Tetragonal WHfCN from first principles

This crystal was derived from TiHfCN (P4/mmm; itself made from HfC by substitution) by replacing Ti by W.

Method
We optimised the atoms and lattice with plane-wave PBEsol in VASP, keeping the symmetry. For comparison we relaxed it with the machine-learned potential SevenNet-l3i5.

Computing times, on virtual CPUs of a shared server
Method | k-points | One run
PBEsol (VASP) | 12×12×8 | 58 s on 1 CPU
MS2 (VASP) | 12×12×8 | 2.4 min on 2 CPUs
SevenNet-l3i5 | n/a | under 1 s on 1 CPU
One run is the wall time to compute the 4-atom cell from scratch, at fixed geometry with those k-points, plus any analysis of its bands, orbitals and charges, which differs between methods.

A machine-learned potential finds that this structure, once disturbed, distorts and gains at least 51 meV per atom. The density of states is a broadened average over interpolated bands, and can be 20% or more from the value at the Fermi level itself. PBEsol: This metal's shear constants change too much with the k-mesh or smearing to give. The formation energy's elemental references include diamond-cubic C. The Fermi velocity is from interpolated bands, which at times puts it 10 to 20% too low.

Properties
Formation energy (eV/atom): PBEsol gives −0.654, SevenNet-l3i5 gives −0.560
Volume per atom (Å³): PBEsol gives 10.91, SevenNet-l3i5 gives 11.41
Bulk modulus (GPa): PBEsol gives 320, SevenNet-l3i5 gives 273
Density of states at E_F (states/eV per atom): PBEsol gives 0.49
Highest phonon at Γ (cm⁻¹): PBEsol gives 604, SevenNet-l3i5 gives 512
Mean Fermi velocity (10⁵ m/s): PBEsol gives 6.5

It has no band gap in PBEsol, and the states at the Fermi level are mainly W d.

Stability
At 0 K, PBEsol finds no imaginary vibration at the zone centre, though SevenNet-l3i5 finds it unstable, with imaginary vibration at the zone centre (down to 269i cm⁻¹).

Structure
Tetragonal, P4/mmm (No. 123), with a = 3.165 Å, c = 4.356 Å
C 1c (1/2, 1/2, 0)
N 1b (0, 0, 1/2)
W 1d (1/2, 1/2, 1/2)
Hf 1a (0, 0, 0)